Relaxed structures: Ba3V2O8

In Ba3V2O8, one V atom in 8 was replaced by Gd or Er. All runs used one cell of 52 atoms, in which the atoms and the lattice relaxed.

Ba3V2O8 (R-3m), relaxed in PBEsol:
{"group": "R-3m", "cell": {"a": 5.736, "c": 21.159}, "sites": [["Ba", "3a", 0, 0, 0], ["Ba", "6c", 0, 0, 0.205], ["O", "6c", 0, 0, 0.3269], ["O", "18h", 0.0084, 0.5042, 0.2321], ["V", "6c", 0, 0, 0.4072]]}

Ba3V2O8 (R-3m), relaxed in B3LYP:
{"group": "R-3m", "cell": {"a": 5.886, "c": 21.426}, "sites": [["Ba", "3a", 0, 0, 0], ["Ba", "6c", 0, 0, 0.2053], ["O", "6c", 0, 0, 0.3279], ["O", "18h", 0.0157, 0.5078, 0.2331], ["V", "6c", 0, 0, 0.4069]]}

Er substituting for V in Ba3V2O8 (R-3m), 1 in 8, spin-polarized, relaxed in PBEsol:
52
Lattice="5.7999 -3.2882 7.1155 -0.1076 -6.673 -7.0725 5.7345 3.3747 -7.0199" pbc="T T T"
O 4.187 -4.203 -11.938
O 7.108 -4.169 -11.892
O 5.601 -1.735 -11.848
Ba 5.636 -3.327 -9.728
O 4.062 -5.659 -8.721
V 8.495 -4.989 -8.6
V 5.765 0.054 -8.606
V 2.597 -4.823 -8.471
O 5.543 -3.146 -7.138
Ba 3.085 -1.467 -7.02
Ba 5.715 3.246 -7.009
O 8.293 -5.105 -6.909
O 5.66 0.057 -6.901
O 2.116 -4.492 -6.807
V 5.704 -3.262 -5.451
O 4.18 -7.479 -4.969
O 5.625 -4.902 -4.943
O 7.151 -2.505 -4.908
O 8.619 0.105 -4.874
O 7.172 -7.518 -4.842
O 4.386 -2.407 -4.791
O 10.14 -2.373 -4.84
O 1.543 -2.318 -4.795
O 2.964 0.071 -4.805
Ba 2.842 -4.991 -4.27
Ba 8.701 -4.885 -4.336
Ba 5.805 0.013 -4.303
Ba 5.668 -6.635 -2.808
Ba 8.675 -1.631 -2.684
Ba 2.92 -1.58 -2.631
O 2.697 -6.748 -2.165
O 4.409 -4.144 -2.153
O 7.232 0.866 -2.171
O 8.515 -6.599 -2.12
O 1.454 -4.102 -2.118
O 7.217 -4.073 -2.147
O 10.176 -4.041 -2.092
O 5.765 -1.695 -2.01
V 5.799 -3.35 -1.531
O 4.975 -6.838 -0.405
O 2.735 -1.622 -0.098
Ba 2.934 -5.027 0.005
O 8.68 -1.707 -0.019
Ba 5.989 0.024 0.068
O 5.812 -3.527 0.166
Er 5.994 -6.681 1.293
V 2.872 -1.647 1.59
V 8.7 -1.631 1.685
Ba 5.779 -3.354 2.766
O 4.258 -2.534 4.945
O 5.824 -4.989 4.976
O 7.253 -2.342 4.998
